Relaxed structures: V3InC2

One point defect at a time was put into V3InC2: In-on-V antisite (3-fold site); In vacancy. The perfect cell has 48 atoms. Its lattice was held, and the atoms relaxed.

V3InC2 (P63/mmc), relaxed in PBEsol:
{"group": "P6_3/mmc", "cell": {"a": 2.955, "c": 18.267}, "sites": [["C", "4f", "1/3", "2/3", 0.5667], ["In", "2b", 0, 0, 0.25], ["V", "2a", 0, 0, 0], ["V", "4f", "1/3", "2/3", 0.122]]}

V3InC2 (P63/mmc), relaxed in r2SCAN+SOC:
{"group": "P6_3/mmc", "cell": {"a": 2.976, "c": 18.386}, "sites": [["C", "4f", "1/3", "2/3", 0.567], ["In", "2b", 0, 0, 0.25], ["V", "2a", 0, 0, 0], ["V", "4f", "1/3", "2/3", 0.1218]]}

A neutral In-on-V antisite (3-fold site) in V3InC2 (P63/mmc), 48-atom cell, relaxed in r2SCAN:
{"group": "P3m1", "cell": {"a": 5.952, "c": 18.391}, "sites": [["C", "1a", 0, 0, 0.5684], ["C", "1a", 0, 0, 0.931], ["C", "1c", "2/3", "1/3", 0.0655], ["C", "1c", "2/3", "1/3", 0.4349], ["C", "3d", 0.1663, 0.3326, 0.4358], ["C", "3d", 0.1722, 0.3445, 0.0603], ["C", "3d", 0.5, 0, 0.5687], ["C", "3d", 0.5004, 0.0009, 0.9289], ["In", "1a", 0, 0, 0.1384], ["In", "1b", "1/3", "2/3", 0.2478], ["In", "1b", "1/3", "2/3", 0.7492], ["In", "3d", 0.3334, 0.1667, 0.7492], ["In", "3d", 0.3433, 0.1717, 0.2586], ["V", "1a", 0, 0, 0.3805], ["V", "1b", "1/3", "2/3", 0.5024], ["V", "1b", "1/3", "2/3", 0.9932], ["V", "1c", "2/3", "1/3", 0.6228], ["V", "1c", "2/3", "1/3", 0.8764], ["V", "3d", 0.0031, 0.5016, 0.3815], ["V", "3d", 0.0082, 0.5041, 0.1168], ["V", "3d", 0.1664, 0.3327, 0.8754], ["V", "3d", 0.1664, 0.3329, 0.6229], ["V", "3d", 0.3331, 0.1666, 0.5019], ["V", "3d", 0.3345, 0.1672, 0.9967]]}

A neutral In-on-V antisite (3-fold site) in V3InC2 (P63/mmc), 48-atom cell, relaxed in PBEsol:
{"group": "P3m1", "cell": {"a": 5.91, "c": 18.267}, "sites": [["C", "1a", 0, 0, 0.5681], ["C", "1a", 0, 0, 0.9311], ["C", "1c", "2/3", "1/3", 0.065], ["C", "1c", "2/3", "1/3", 0.4353], ["C", "3d", 0.1664, 0.3327, 0.4362], ["C", "3d", 0.1719, 0.3438, 0.0601], ["C", "3d", 0.5001, 0.0001, 0.5684], ["C", "3d", 0.5004, 0.0008, 0.9291], ["In", "1a", 0, 0, 0.1384], ["In", "1b", "1/3", "2/3", 0.2478], ["In", "1b", "1/3", "2/3", 0.7492], ["In", "3d", 0.3334, 0.1667, 0.7492], ["In", "3d", 0.3434, 0.1717, 0.2585], ["V", "1a", 0, 0, 0.3804], ["V", "1b", "1/3", "2/3", 0.5025], ["V", "1b", "1/3", "2/3", 0.9932], ["V", "1c", "2/3", "1/3", 0.6232], ["V", "1c", "2/3", "1/3", 0.8761], ["V", "3d", 0.0031, 0.5015, 0.3813], ["V", "3d", 0.0079, 0.504, 0.1171], ["V", "3d", 0.1664, 0.3328, 0.8751], ["V", "3d", 0.1665, 0.3329, 0.6232], ["V", "3d", 0.3333, 0.1667, 0.502], ["V", "3d", 0.3348, 0.1674, 0.9964]]}

A neutral In-on-V antisite (3-fold site) in V3InC2 (P63/mmc), 48-atom cell, relaxed in r2SCAN+SOC:
{"group": "P3m1", "cell": {"a": 5.952, "c": 18.386}, "sites": [["C", "1a", 0, 0, 0.5684], ["C", "1a", 0, 0, 0.931], ["C", "1c", "2/3", "1/3", 0.0655], ["C", "1c", "2/3", "1/3", 0.4349], ["C", "3d", 0.1663, 0.3326, 0.4357], ["C", "3d", 0.1722, 0.3445, 0.0604], ["C", "3d", 0.5, 0, 0.5687], ["C", "3d", 0.5004, 0.0008, 0.9289], ["In", "1a", 0, 0, 0.1384], ["In", "1b", "1/3", "2/3", 0.2478], ["In", "1b", "1/3", "2/3", 0.7492], ["In", "3d", 0.3334, 0.1667, 0.7492], ["In", "3d", 0.3433, 0.1717, 0.2585], ["V", "1a", 0, 0, 0.3804], ["V", "1b", "1/3", "2/3", 0.5024], ["V", "1b", "1/3", "2/3", 0.9932], ["V", "1c", "2/3", "1/3", 0.6229], ["V", "1c", "2/3", "1/3", 0.8764], ["V", "3d", 0.0031, 0.5015, 0.3814], ["V", "3d", 0.0081, 0.5041, 0.1169], ["V", "3d", 0.1664, 0.3327, 0.8754], ["V", "3d", 0.1665, 0.3329, 0.6229], ["V", "3d", 0.3331, 0.1665, 0.5019], ["V", "3d", 0.3345, 0.1672, 0.9967]]}

A neutral In vacancy in V3InC2 (P63/mmc), 48-atom cell, relaxed in r2SCAN:
{"group": "P-6m2", "cell": {"a": 5.952, "c": 18.391}, "sites": [["C", "2g", 0, 0, 0.1809], ["C", "2h", "1/3", "2/3", 0.3163], ["C", "6n", 0.0001, 0.5001, 0.182], ["C", "6n", 0.3333, 0.1667, 0.3164], ["In", "1f", "2/3", "1/3", 0.5], ["In", "3j", 0.1667, 0.3334, 0], ["In", "3k", 0.1666, 0.3333, 0.5], ["V", "2g", 0, 0, 0.3711], ["V", "2h", "1/3", "2/3", 0.1281], ["V", "2i", "2/3", "1/3", 0.2493], ["V", "6n", 0.0001, 0.5, 0.3712], ["V", "6n", 0.1671, 0.3342, 0.2497], ["V", "6n", 0.3331, 0.1665, 0.1285]]}

A neutral In vacancy in V3InC2 (P63/mmc), 48-atom cell, relaxed in PBEsol:
{"group": "P-6m2", "cell": {"a": 5.91, "c": 18.267}, "sites": [["C", "2h", "1/3", "2/3", 0.1813], ["C", "2i", "2/3", "1/3", 0.3159], ["C", "6n", 0.1667, 0.3333, 0.316], ["C", "6n", 0.3333, 0.1667, 0.1823], ["In", "1b", 0, 0, 0.5], ["In", "3j", 0.5001, 0.0003, 0], ["In", "3k", 0, 0.5, 0.5], ["V", "2g", 0, 0, 0.2492], ["V", "2h", "1/3", "2/3", 0.3714], ["V", "2i", "2/3", "1/3", 0.1279], ["V", "6n", 0.1669, 0.3339, 0.1281], ["V", "6n", 0.3334, 0.1667, 0.3714], ["V", "6n", 0.5003, 0.0007, 0.2496]]}

A neutral In vacancy in V3InC2 (P63/mmc), 48-atom cell, relaxed in r2SCAN+SOC:
{"group": "P-6m2", "cell": {"a": 5.952, "c": 18.386}, "sites": [["C", "2h", "1/3", "2/3", 0.1808], ["C", "2i", "2/3", "1/3", 0.3163], ["C", "6n", 0.1667, 0.3333, 0.3164], ["C", "6n", 0.3335, 0.1667, 0.182], ["In", "1b", 0, 0, 0.5], ["In", "3j", 0.5, 0.0001, 0], ["In", "3k", 0.0001, 0.5, 0.5], ["V", "2g", 0, 0, 0.2493], ["V", "2h", "1/3", "2/3", 0.3711], ["V", "2i", "2/3", "1/3", 0.1281], ["V", "6n", 0.1668, 0.3335, 0.1284], ["V", "6n", 0.3333, 0.1667, 0.3713], ["V", "6n", 0.5005, 0.0009, 0.2497]]}
